Eu3ReC7 (Cmcm)

The starting structure is that of Ho3ReB7 (Cmcm), with Ho replaced by Eu, and B replaced by C.

VASP relaxed the atoms and the lattice in PBE+U, with PBE PAW potentials (C, Eu, Re), a 520 eV cutoff, Gaussian smearing of 0.1 eV, U = 6 eV on Eu f and 7×7×2 k-points along the computed cell's own vectors. The spins are collinear and spin–orbit coupling is left out, so no moment has an orbital part. An atom's moment is the part within a sphere round it, so the atoms' moments needn't add up to the cell's. In a test, a search of spin orders like the one below ended with antiparallel spins for three in four known antiferromagnets, and with parallel ones for seven in eight ferromagnets.

Computing times, on virtual CPUs of a shared Intel Xeon server
Method | k-points | Work | Runs | Total CPU time
PBE+U (VASP) | 7×7×2 | 1 cell of 22 atoms, relaxed | 6 | 65 h
A total includes any relaxation, mostly from another method's geometry, and further runs for band edges, spin states, other properties or references, whose cells and meshes can differ.

The atoms moved far, or the cell changed much in shape, as it relaxed. So its bonds may not be those of the starting structure. The PBE+U formation energy is against the pure elements, each relaxed by the same method, and has no fitted corrections. In a test on known compounds, such values lay typically 0.05 eV per atom from measured enthalpies, and over 0.18 in one case of ten.

The crystal is orthorhombic (Cmcm). Its 22-atom cell in extended XYZ format, in Å:
22
Lattice="-3.8404 0 0 -1.9202 6.6498 0 0 0 -13.1531" pbc="T T T"
C -1.92 0.888 -9.865
C -3.84 5.762 -3.288
C -3.84 4.114 -11.794
C -1.92 2.536 -5.218
C -1.92 2.536 -1.359
C -3.84 4.114 -7.935
C -3.84 5.342 -8.369
C -1.92 1.308 -1.792
C -1.92 1.308 -4.784
C -3.84 5.342 -11.361
C -1.92 0.074 -8.544
C -3.84 6.576 -1.967
C -3.84 6.576 -4.61
C -1.92 0.074 -11.186
Eu -3.84 1.711 -12.758
Eu -1.92 4.939 -6.182
Eu -1.92 4.939 -0.395
Eu -3.84 1.711 -6.971
Eu -1.92 3.591 -9.865
Eu -3.84 3.058 -3.288
Re -3.84 0.419 -9.865
Re -1.92 6.231 -3.288

Spin moments in μB, in the same order of atoms:
PBE+U: 0.00 0.00 −0.04 −0.04 −0.04 −0.04 0.00 0.00 0.00 0.00 −0.02 −0.02 −0.02 −0.02 6.73 6.73 6.73 6.73 6.70 6.70 −0.02 −0.02

Property | Method and value
Net spin moment of the 22-atom cell | PBE+U gives 42.34 μB
Formation energy | PBE+U gives 0.361 eV/atom
Volume | PBE+U gives 15.27 Å³ per atom

In PBE+U the state given has parallel spins, and no gap or one of under 0.1 eV. Its spins started with sizes of 7 μB on Eu. The crystal was first relaxed from a start with parallel spins, and two other patterns of signs were then tried at that geometry. The first state is the one given. The nearest other had antiparallel spins that don't cancel, with a net moment of 28.22 μB for this cell, and lay 3 meV per atom of Eu above it. So small a difference leaves the true order open. The relaxation kept the symmetry of the atoms and their starting spins. Any distortions of under 0.02 Å were then averaged out.

As the formation energy is positive, the crystal is unstable against its elements in this method.